Computed properties of VRhPd6 (P4/mmm)

This crystal was derived from CrRhPd6 (P4/mmm) by replacing Cr by V.

GPAW relaxed the cell in PBEsol, with GPAW's PBE PAW data sets, plane waves to 550 eV, Gaussian smearing of 0.1 eV. That geometry also served for the hybrid HSE12 (our DFT code). A copy was also relaxed with the machine-learned potential SevenNet-l3i5.

Computing times, on virtual CPUs of a shared AMD EPYC server
Method | k-points | One run
PBEsol (GPAW) | 6×6×4 | not given
r2SCAN (our DFT code) | 6×6×4 | 75 s on 2 CPUs
MS-PBEl (VASP) | 6×6×4 | not given
HSE12 (our DFT code) | 6×6×4 | 1.9 min on 16 CPUs
SevenNet-l3i5 | n/a | under 1 s on 1 CPU
PBEsol+DMFT (w2dynamics) | 12×8×8 | not given
One run is the wall time to compute the 16-atom cell from scratch, at fixed geometry with those k-points, plus any analysis of its bands, orbitals and charges, which differs between methods. DMFT's k-points and times are for primitive cells, which can have fewer atoms, and one run covers its bands and all the iterations of its loop.

HSE12 tends to make a metal's bands too wide and its moments too large, so a GGA is often nearer to measurement. HSE12 is a refit of the screened hybrid HSE06, with more exact exchange. Bulk VRhPd6 was computed with one antiparallel order, which can lower its symmetry. At its relaxed geometry under PBEsol, the parallel order ends within 15 meV per magnetic atom, so the true order is left open. A review of the runs doubts the spin moment per atom from HSE12 (our DFT code), as the run may have ended in a false, metastable or unconverged electronic or spin state.

Formation energy (eV/atom): PBEsol gives −0.098, SevenNet-l3i5 gives −0.078
Spin moment per atom (μB): PBEsol gives 0.00, HSE12 gives 0.03
Volume per atom (Å³): PBEsol gives 14.23, SevenNet-l3i5 gives 15.04
Bulk modulus (GPa): SevenNet-l3i5 gives 173

It has no band gap in PBEsol, and the states at the Fermi level are mainly Pd d and Rh d. It has none in HSE12 either. The hybrid HSE06 in our DFT code has no result, as its electronic state failed the program's own checks. Dynamical mean-field theory (PBEsol+DMFT in w2dynamics; U = 5.1 eV and J = 0.7 eV on Pd d; U = 4.5 eV and J = 0.67 eV on Rh d; U = 4.9 eV and J = 0.64 eV on V d) describes the paramagnet at 600 K. Such results depend on U and J. The paramagnet is a Fermi liquid. It has a mass enhancement of 1.4 and unscreened d moments of up to 0.8 μB.

At 0 K, r2SCAN in our DFT code finds no imaginary vibration at the zone centre.

The crystal is tetragonal (P4/mmm). Its 16-atom cell in extended XYZ format, in Å:
16
Lattice="0 -3.8596 3.8596 0 3.8596 3.8596 -7.6412 0 0" pbc="T T T"
V 0 0 0
V -3.821 0 0
Rh 0 0 3.86
Rh -3.821 0 3.86
Pd 0 1.93 1.93
Pd 0 -1.93 1.93
Pd -1.91 0 1.897
Pd -1.91 0 5.822
Pd -1.91 -1.962 3.86
Pd -1.91 1.962 3.86
Pd -3.821 1.93 1.93
Pd -3.821 -1.93 1.93
Pd -5.731 0 1.897
Pd -5.731 0 5.822
Pd -5.731 -1.962 3.86
Pd -5.731 1.962 3.86